Relaxed structures: Au5Cu4

In Au5Cu4, a fraction x of the Cu atoms was replaced by Ni. Every composition used one cell of 9 atoms with 4 of these sites, and the atoms and the lattice relaxed.

Au5Cu4 (I4/mmm), relaxed in PBEsol (VASP):
{"group": "I4/mmm", "cell": {"a": 8.45, "c": 3.683}, "sites": [["Au", "2a", 0, 0, 0], ["Au", "8i", 0, 0.3226, 0], ["Cu", "8h", 0.17, 0.17, 0.5]]}
